Relaxed structures: IrPS3Se

Sheets with different numbers of (001) layers were taken from layered IrPS3Se, stacked as in the bulk. Indices refer to the conventional cell of the ordered crystal (C2/m). Each sheet stands free in vacuum, and its atoms and in-plane lattice relaxed.

IrPS3Se (C2/m), relaxed in rVV10 (our DFT code):
{"group": "C2/m", "cell": {"a": 11.715, "b": 7.51, "c": 5.834, "beta": 92.87}, "sites": [["Ir", "4g", 0, 0.2425, 0], ["P", "4i", 0.2089, 0, 0.8578], ["S", "4i", 0.1106, 0, 0.1695], ["S", "8j", 0.1461, 0.2361, 0.7209], ["Se", "4i", 0.0968, 0.5, 0.2152]]}

IrPS3Se (C2/m), relaxed in r2SCAN+D3(BJ) (our DFT code):
{"group": "C2/m", "cell": {"a": 11.455, "b": 7.393, "c": 5.873, "beta": 93.74}, "sites": [["Ir", "4g", 0, 0.2427, 0], ["P", "4i", 0.2068, 0, 0.8574], ["S", "4i", 0.113, 0, 0.1639], ["S", "8j", 0.1434, 0.2362, 0.7237], ["Se", "4i", 0.0997, 0.5, 0.2071]]}

A sheet of IrPS3Se (C2/m), 1 layer, relaxed in HSE06+D3 (VASP):
12
Lattice="6.7669 0.0532 0 -2.7765 6.1713 0 0 0 16.2518" pbc="T T F"
S 2.365 0.543 6.451
S 4.484 3.849 6.451
Se 1.091 3.692 6.921
S 5.707 0.733 7.209
P -0.787 4.896 7.232
Ir 0.968 1.51 8.126
Ir 3.023 4.715 8.126
P 4.777 1.329 9.02
S -1.717 5.492 9.043
Se 2.9 2.533 9.331
S -0.494 2.375 9.8
S 1.626 5.682 9.8

A sheet of IrPS3Se (C2/m), 1 layer, relaxed in rVV10 (our DFT code):
12
Lattice="6.9483 -0.0157 0 -2.9148 6.3074 0 0 0 16.2518" pbc="T T F"
S 2.456 0.526 6.485
S 4.581 3.84 6.485
Se 1.105 3.73 6.866
S 5.891 0.662 7.149
P -0.826 4.968 7.28
Ir 0.98 1.528 8.126
Ir 3.054 4.764 8.126
P 4.86 1.323 8.971
S -1.858 5.63 9.103
Se 2.929 2.561 9.386
S -0.548 2.452 9.766
S 1.577 5.766 9.766

A sheet of IrPS3Se (C2/m), 1 layer, relaxed in r2SCAN+D3(BJ) (our DFT code):
12
Lattice="6.8249 -0.0026 0 -2.8514 6.2007 0 0 0 16.2518" pbc="T T F"
S 2.413 0.525 6.5
S 4.504 3.787 6.5
Se 1.081 3.68 6.901
S 5.785 0.664 7.168
P -0.808 4.891 7.286
Ir 0.965 1.506 8.126
Ir 3.008 4.692 8.126
P 4.781 1.307 8.966
S -1.812 5.534 9.084
Se 2.893 2.518 9.35
S -0.53 2.411 9.751
S 1.561 5.673 9.751

A sheet of IrPS3Se (C2/m), 2 layers, relaxed in HSE06+D3 (VASP):
24
Lattice="6.7671 0.0553 0 -2.7746 6.1724 0 0 0 22.0772" pbc="T T F"
S 2.402 0.52 6.325
S 4.522 3.828 6.325
Se 1.127 3.671 6.793
S 5.746 0.71 7.074
P -0.75 4.875 7.106
Ir 1.003 1.487 7.997
Ir 3.06 4.695 7.997
P 4.807 1.312 8.879
S -1.681 5.471 8.916
Se 2.931 2.514 9.195
S -0.465 2.356 9.659
S 1.657 5.666 9.659
S 2.094 0.716 12.418
S 4.216 4.026 12.418
Se 0.82 3.868 12.882
S 5.432 0.911 13.161
P -1.055 5.07 13.198
Ir 0.692 1.687 14.08
Ir 2.748 4.895 14.08
P 4.502 1.508 14.971
S -1.995 5.672 15.003
Se 2.625 2.711 15.285
S -0.771 2.554 15.752
S 1.35 5.862 15.752

A sheet of IrPS3Se (C2/m), 2 layers, relaxed in rVV10 (our DFT code):
24
Lattice="6.952 -0.0071 0 -2.9085 6.3144 0 0 0 22.0772" pbc="T T F"
S 2.481 0.515 6.474
S 4.611 3.838 6.474
Se 1.131 3.724 6.856
S 5.926 0.651 7.128
P -0.801 4.963 7.267
Ir 1.004 1.516 8.116
Ir 3.085 4.762 8.116
P 4.878 1.322 8.941
S -1.828 5.621 9.092
Se 2.945 2.562 9.367
S -0.532 2.441 9.744
S 1.603 5.772 9.744
S 2.191 0.695 12.334
S 4.327 4.026 12.334
Se 0.849 3.905 12.71
S 5.622 0.846 12.985
P -1.084 5.145 13.136
Ir 0.71 1.705 13.962
Ir 2.79 4.951 13.962
P 4.595 1.504 14.811
S -2.131 5.816 14.949
Se 2.663 2.743 15.221
S -0.817 2.629 15.603
S 1.314 5.952 15.603

A sheet of IrPS3Se (C2/m), 2 layers, relaxed in r2SCAN+D3(BJ) (our DFT code):
24
Lattice="6.8212 0.0084 0 -2.8398 6.2019 0 0 0 22.0772" pbc="T T F"
S 2.44 0.511 6.471
S 4.536 3.78 6.471
Se 1.114 3.667 6.876
S 5.814 0.654 7.137
P -0.774 4.877 7.254
Ir 0.995 1.49 8.1
Ir 3.043 4.684 8.1
P 4.803 1.302 8.931
S -1.769 5.516 9.055
Se 2.916 2.512 9.315
S -0.504 2.394 9.718
S 1.596 5.669 9.718
S 2.141 0.698 12.359
S 4.241 3.973 12.359
Se 0.821 3.855 12.763
S 5.506 0.851 13.022
P -1.066 5.065 13.146
Ir 0.694 1.683 13.977
Ir 2.742 4.877 13.977
P 4.511 1.489 14.823
S -2.077 5.713 14.94
Se 2.623 2.7 15.201
S -0.798 2.587 15.606
S 1.297 5.856 15.606
